Relaxed structures: VIr3

Films of VIr3 were cut with (0001) or (10-10) faces. Each has the bulk's composition, and bare surfaces. The in-plane lattice was held at the bulk's, and all atoms relaxed.

The (10-10) surface of VIr3 (P63/mmc), 9.4 Å film, relaxed in r2SCAN:
16
Lattice="5.4252 0 0 0 4.3244 0 0 0 20.7891" pbc="T T F"
Ir 1.342 1.081 6.605
Ir 4.083 1.081 6.605
Ir 0 3.243 7.203
V 2.713 3.243 7.351
V 0 1.081 8.763
Ir 2.713 1.081 8.87
Ir 1.335 3.243 9.602
Ir 4.09 3.243 9.602
Ir 1.335 1.081 11.187
Ir 4.09 1.081 11.187
Ir 2.713 3.243 11.92
V 0 3.243 12.026
V 2.713 1.081 13.438
Ir 0 1.081 13.586
Ir 1.342 3.243 14.184
Ir 4.083 3.243 14.184

The (10-10) surface of VIr3 (P63/mmc), 9.4 Å film, relaxed in PBEsol:
16
Lattice="5.4018 0 0 0 4.3095 0 0 0 20.7891" pbc="T T F"
Ir 1.338 1.077 6.619
Ir 4.064 1.077 6.619
Ir 0 3.232 7.22
V 2.701 3.232 7.355
V 0 1.077 8.777
Ir 2.701 1.077 8.874
Ir 1.331 3.232 9.605
Ir 4.071 3.232 9.605
Ir 1.331 1.077 11.184
Ir 4.071 1.077 11.184
Ir 2.701 3.232 11.915
V 0 3.232 12.012
V 2.701 1.077 13.434
Ir 0 1.077 13.569
Ir 1.338 3.232 14.17
Ir 4.064 3.232 14.17

The (10-10) surface of VIr3 (P63/mmc), 9.4 Å film, relaxed in r2SCAN+SOC:
16
Lattice="5.4247 0 0 0 4.3239 0 0 0 20.7891" pbc="T T F"
Ir 1.342 1.081 6.601
Ir 4.083 1.081 6.601
Ir 0 3.243 7.203
V 2.712 3.243 7.347
V 0 1.081 8.767
Ir 2.712 1.081 8.866
Ir 1.336 3.243 9.599
Ir 4.088 3.243 9.599
Ir 1.336 1.081 11.191
Ir 4.088 1.081 11.191
Ir 2.712 3.243 11.923
V 0 3.243 12.022
V 2.712 1.081 13.442
Ir 0 1.081 13.586
Ir 1.342 3.243 14.188
Ir 4.083 3.243 14.188
